TlZnCoF6 (P-31c)

The starting structure is that of LiCdCoF6 (P-31c), with Li replaced by Tl, and Cd replaced by Zn.

Method
VASP relaxed the atoms and the lattice in PBE+U, with PBE PAW potentials (F, Co, Zn, Tl_d), a 520 eV cutoff, Gaussian smearing of 0.05 eV, U = 3.32 eV on Co d and 5×5×3 k-points along the computed cell's own vectors. r2SCAN was run once at that geometry, with no U, from the same starting spins. The spins are collinear and spin–orbit coupling is left out, so no moment has an orbital part. An atom's moment is the part within a sphere round it, so the atoms' moments needn't add up to the cell's. In a test, such moments on V to Ni lay typically 0.2 to 0.4 μB from measured ordered moments. In a test, a search of spin orders like the one below ended with antiparallel spins for three in four known antiferromagnets, and with parallel ones for seven in eight ferromagnets.

Computing times, on virtual CPUs of a shared Intel Xeon server
Method | k-points | Work | Runs | Total CPU time
PBE+U (VASP) | 5×5×3 | 1 cell of 18 atoms, relaxed | 18 | 7.2 h
r2SCAN (VASP) | 5×5×3 | 1 cell of 18 atoms, fixed geometry | 1 | 3.6 h
A total includes any relaxation, mostly from another method's geometry, and further runs for band edges, spin states, other properties or references, whose cells and meshes can differ.

A machine-learned potential finds that the relaxed structure, once disturbed, distorts and gains about 55 meV per atom or more. In a metal, r2SCAN tends to overstate moments. The PBE+U formation energy is against the pure elements, each relaxed by the same method but with no U on Co. It includes the fitted corrections of Wang et al. (2021) that the Materials Project uses: −0.462 eV for each F and −1.638 eV for each Co. In a test on known compounds, such values lay typically 0.05 eV per atom from measured enthalpies, and over 0.18 in one case of ten. It doesn't show whether the crystal is stable against other compounds.

Structure
The crystal is trigonal (P-31c). Its 18-atom cell in extended XYZ format, in Å:
18
Lattice="5.6086 0 0 -2.8043 4.8572 0 0 0 9.0397" pbc="T T T"
F 3.487 3.203 3.416
F 3.835 0.236 3.416
F -0.683 1.654 5.623
F 1.031 4.622 7.936
F 0.683 1.654 7.936
F 1.713 3.439 5.623
F 1.774 0.236 1.104
F 4.518 1.418 1.104
F -1.713 3.439 7.936
F -1.031 4.622 5.623
F 1.091 1.418 3.416
F 2.122 3.203 1.104
Co 2.804 1.619 2.26
Co 0 3.238 6.78
Zn 0 0 0
Zn 0 0 4.52
Tl 0 3.238 2.26
Tl 2.804 1.619 6.78

Spin moments in μB, in the same order of atoms:
PBE+U: 0.05 0.05 −0.05 −0.05 −0.05 −0.05 0.05 0.05 −0.05 −0.05 0.05 0.05 2.80 −2.80 0.00 0.00 0.12 −0.12
r2SCAN: 0.09 0.09 −0.09 −0.09 −0.09 −0.09 0.09 0.09 −0.09 −0.09 0.09 0.09 2.81 −2.83 0.00 0.00 0.33 −0.31

Results
Net spin moment of the 18-atom cell: PBE+U gives 0.00 μB, r2SCAN gives 0.06 μB
Formation energy: PBE+U gives −2.241 eV/atom
Volume: PBE+U gives 13.68 Å³ per atom

In PBE+U the state given has antiparallel spins that cancel, and no gap or one of under 0.1 eV. Its spins started with sizes of 4 μB on Co. The crystal was first relaxed from a start with parallel spins, and one other pattern of signs was then tried at that geometry. That lay 5 meV per atom of Co below the first state, so it was relaxed in its turn and is the one given. The first had parallel spins, with a net moment of 6.08 μB for this cell. So small a difference leaves the true order open. The same was done from low starting moments on Co, which ended 149 meV per atom higher, with no moment on Co. The relaxation kept the symmetry of the atoms and their starting spins. Any distortions of under 0.02 Å were then averaged out.